Trigonal Au2Al3 from first principles

Au2Al3 was built from Pt2Al3 (P-3m1) by replacing Pt by Au.

r2SCAN: meta-GGA DFT (VASP), gave the structure
PBEsol: plane-wave DFT (VASP), relaxed for itself
PET-OMAD-S: machine-learned potential, relaxed for itself
r2SCAN-L: meta-GGA DFT (VASP), relaxed for itself

Computing times, on virtual CPUs of a shared Intel Xeon server
Method | k-points | One run
r2SCAN (VASP) | 10×10×7 | 3.9 min on 1 CPU
PBEsol (VASP) | 10×10×7 | 36 s on 1 CPU
r2SCAN-L (VASP) | 10×10×7 | 7.5 min on 1 CPU
HSE12s (VASP) | 8×8×6 | 5 min on 16 CPUs
PET-OMAD-S | n/a | under 1 s on 1 CPU
One run is the wall time to compute the 5-atom cell from scratch, at fixed geometry with those k-points, plus any analysis of its bands, orbitals and charges, which differs between methods. HSE12s (VASP) takes its exact exchange from every second k-point along each axis.

A machine-learned potential finds that this structure, once disturbed, distorts and gains at least 14 meV per atom. r2SCAN-L is an orbital-free form of r2SCAN, which takes the density's Laplacian in place of the kinetic energy density. The density of states is a broadened average over interpolated bands, and can be 20% or more from the value at the Fermi level itself.

{"space_group": "P-3m1 (No. 164)", "abc_angstrom": [4.282, 4.282, 5.554], "angles": [90, 90, 120], "sites": [["Al", "1a", 0, 0, 0], ["Al", "2d", 0.6667, 0.3333, 0.3348], ["Au", "2d", 0.3333, 0.6667, 0.2077]]}

Method | Formation energy (eV/atom) | Volume per atom (Å³) | Density of states at E_F (states/eV per atom) | Highest phonon at Γ (cm⁻¹)
r2SCAN | −0.373 | 17.64 | 0.26 | n/a
PBEsol | −0.371 | 17.57 | 0.28 | 273
PET-OMAD-S | −0.346 | 17.57 | n/a | 270
r2SCAN-L | −0.271 | 17.91 | 0.28 | n/a

It has no band gap in r2SCAN, and the states at the Fermi level are mainly Au p, Au d and Al p. It has none in HSE12s either. The force field EAM disagrees on the volume per atom, giving 19.25 Å³.

At 0 K, PBEsol finds almost no stiffness against one strain, though local-orbital PBEsol in the program SIESTA finds no imaginary vibration at the zone centre.